Orthorhombic Ga6P3As2Sb from first principles

The starting structure is that of GaAs (F-43m), with 1/2 of the As replaced by P and 1/6 of the As replaced by Sb in one ordered arrangement.

How was it computed?
Our DFT code relaxed the cell in r2SCAN, with our DFT code's soft PAW datasets, plane waves to 500 eV, Gaussian smearing of 0.02 eV. That geometry also served for the hybrid HSE06 (VASP).

Computing times, on virtual CPUs of a shared AMD EPYC server
Method | k-points | One run
r2SCAN (our DFT code) | 7×7×2 | 2.2 min on 1 CPU
r2SCAN+D3(BJ) (our DFT code) | 7×7×2 | 73 s on 1 CPU
HSE06 (VASP) | 4×4×1 | not given
HSEsol (our DFT code) | 4×4×1 | 2.3 min on 1 CPU
One run is the wall time to compute the 12-atom cell from scratch, at fixed geometry with those k-points, plus any analysis of its bands, orbitals and charges, which differs between methods. Semilocal runs correct the energies, forces and stresses of HSEsol (our DFT code) for a coarse k-mesh, and a single run's time leaves them out.

Spin-orbit coupling is left out of the properties listed below, though the crystal holds Sb. The formation energy's elemental references include orthorhombic P. For the thermal conductivity, force constants were fitted to randomly displaced supercells, with k-meshes of their own, for the phonons' Boltzmann equation with three-phonon, four-phonon and isotope scattering. The crystal is perfect, ordered and at its 0 K volume, and conduction and scattering by electrons are left out. With r2SCAN or PBEsol, half of about 90 measured crystals came within a fifth and nine in ten within a factor of 2, not counting the softest and most anharmonic, for which no value is given. A random alloy can conduct several times less than an ordered one, and tens of times less if its masses differ widely. A learned potential lacks long-range dipole forces, and is typically 10 to 25% from DFT.

Where are the atoms?
The crystal is orthorhombic (Pmm2). Its primitive cell in POSCAR format:
Ga6P3As2Sb
1.0
3.9846 0 0
0 3.9846 0
0 0 16.9102
P Ga As Sb
3 6 2 1
Direct
0.5 0 0.2496
0 0.5 0.4063
0 0.5 0.7565
0 0 0.0031
0.5 0.5 0.1713
0 0 0.3279
0.5 0.5 0.4845
0 0 0.6782
0.5 0.5 0.835
0.5 0 0.9191
0 0.5 0.0872
0.5 0 0.5814

What does the calculation predict?
Property | Method and value
Band gap (eV) | r2SCAN gives 1.01, HSE06 gives 1.41
Formation energy (eV/atom) | r2SCAN gives −0.417
Volume per atom (Å³) | r2SCAN gives 22.37
Mean lattice thermal conductivity at 300 K (W/(m K)) | r2SCAN gives 26.3

In r2SCAN the gap is direct; the conduction edge is mainly Ga s and P s. OptB88-vdW in the program VASP disagrees on the band gap, giving 0.49 eV. Local-orbital LDA in the program SIESTA disagrees on the band gap, giving 0.55 eV.

What is known of its stability?
At 0 K, r2SCAN finds no imaginary vibration at the zone centre.